Relaxed structures: CsYCdSe3

In CsYCdSe3, every Cd atom was replaced by Zn or Hg. Each began in the structure of CsYCdSe3, and the atoms and the lattice relaxed within its symmetry.

CsYCdSe3 (Cmcm), relaxed in r2SCAN:
{"group": "Cmcm", "cell": {"a": 4.277, "b": 16.124, "c": 11.169}, "sites": [["Cd", "4c", 0, 0.4585, 0.25], ["Cs", "4c", 0, 0.2571, 0.75], ["Se", "4c", 0, 0.0586, 0.25], ["Se", "8f", 0, 0.3818, 0.0455], ["Y", "4a", 0, 0, 0]]}

CsYCdSe3 (Cmcm), relaxed in HSE06:
{"group": "Cmcm", "cell": {"a": 4.282, "b": 16.255, "c": 11.171}, "sites": [["Cd", "4c", 0, 0.4604, 0.25], ["Cs", "4c", 0, 0.2567, 0.75], ["Se", "4c", 0, 0.0592, 0.25], ["Se", "8f", 0, 0.3836, 0.0461], ["Y", "4a", 0, 0, 0]]}

CsYCdSe3 (Cmcm), relaxed in r2SCAN50:
{"group": "Cmcm", "cell": {"a": 4.261, "b": 16.044, "c": 11.145}, "sites": [["Cd", "4c", 0, 0.4587, 0.25], ["Cs", "4c", 0, 0.2582, 0.75], ["Se", "4c", 0, 0.0577, 0.25], ["Se", "8f", 0, 0.3824, 0.0463], ["Y", "4a", 0, 0, 0]]}

CsYZnSe3 (Cmcm), relaxed in r2SCAN:
{"group": "Cmcm", "cell": {"a": 4.156, "b": 16.066, "c": 10.98}, "sites": [["Cs", "4c", 0, 0.2581, 0.75], ["Se", "4c", 0, 0.0539, 0.25], ["Se", "8f", 0, 0.3835, 0.06], ["Y", "4a", 0, 0, 0], ["Zn", "4c", 0, 0.461, 0.25]]}

CsYZnSe3 (Cmcm), relaxed in PBEsol:
{"group": "Cmcm", "cell": {"a": 4.098, "b": 15.801, "c": 10.814}, "sites": [["Cs", "4c", 0, 0.2563, 0.75], ["Se", "4c", 0, 0.0572, 0.25], ["Se", "8f", 0, 0.3818, 0.0595], ["Y", "4a", 0, 0, 0], ["Zn", "4c", 0, 0.4626, 0.25]]}

CsYZnSe3 (Cmcm), relaxed in HSE06:
{"group": "Cmcm", "cell": {"a": 4.166, "b": 16.171, "c": 10.996}, "sites": [["Cs", "4c", 0, 0.2567, 0.75], ["Se", "4c", 0, 0.0551, 0.25], ["Se", "8f", 0, 0.385, 0.06], ["Y", "4a", 0, 0, 0], ["Zn", "4c", 0, 0.4629, 0.25]]}

CsYZnSe3 (Cmcm), relaxed in r2SCAN50:
{"group": "Cmcm", "cell": {"a": 4.147, "b": 15.981, "c": 10.973}, "sites": [["Cs", "4c", 0, 0.2584, 0.75], ["Se", "4c", 0, 0.0535, 0.25], ["Se", "8f", 0, 0.3839, 0.0599], ["Y", "4a", 0, 0, 0], ["Zn", "4c", 0, 0.461, 0.25]]}

CsYHgSe3 (Cmcm), relaxed in r2SCAN50:
{"group": "Cmcm", "cell": {"a": 4.247, "b": 16.05, "c": 11.079}, "sites": [["Cs", "4c", 0, 0.2579, 0.75], ["Hg", "4c", 0, 0.4529, 0.25], ["Se", "4c", 0, 0.0578, 0.25], ["Se", "8f", 0, 0.3811, 0.0431], ["Y", "4a", 0, 0, 0]]}

CsYZnSe3 (Cmcm), held on the lattice of CsYCdSe3, relaxed in r2SCAN:
{"group": "Cmcm", "cell": {"a": 4.277, "b": 16.125, "c": 11.168}, "sites": [["Cs", "4c", 0, 0.2567, 0.75], ["Se", "4c", 0, 0.053, 0.25], ["Se", "8f", 0, 0.3864, 0.0618], ["Y", "4a", 0, 0, 0], ["Zn", "4c", 0, 0.4627, 0.25]]}

CsYZnSe3 (Cmcm), held on the lattice of CsYCdSe3, relaxed in PBEsol:
{"group": "Cmcm", "cell": {"a": 4.217, "b": 15.85, "c": 10.972}, "sites": [["Cs", "4c", 0, 0.2549, 0.75], ["Se", "4c", 0, 0.0564, 0.25], ["Se", "8f", 0, 0.3848, 0.061], ["Y", "4a", 0, 0, 0], ["Zn", "4c", 0, 0.4646, 0.25]]}

CsYZnSe3 (Cmcm), held on the lattice of CsYCdSe3, relaxed in HSE06:
{"group": "Cmcm", "cell": {"a": 4.281, "b": 16.255, "c": 11.172}, "sites": [["Cs", "4c", 0, 0.2554, 0.75], ["Se", "4c", 0, 0.0542, 0.25], ["Se", "8f", 0, 0.388, 0.0617], ["Y", "4a", 0, 0, 0], ["Zn", "4c", 0, 0.4647, 0.25]]}

CsYZnSe3 (Cmcm), held on the lattice of CsYCdSe3, relaxed in r2SCAN50:
{"group": "Cmcm", "cell": {"a": 4.261, "b": 16.044, "c": 11.145}, "sites": [["Cs", "4c", 0, 0.2572, 0.75], ["Se", "4c", 0, 0.0528, 0.25], ["Se", "8f", 0, 0.3868, 0.0616], ["Y", "4a", 0, 0, 0], ["Zn", "4c", 0, 0.463, 0.25]]}
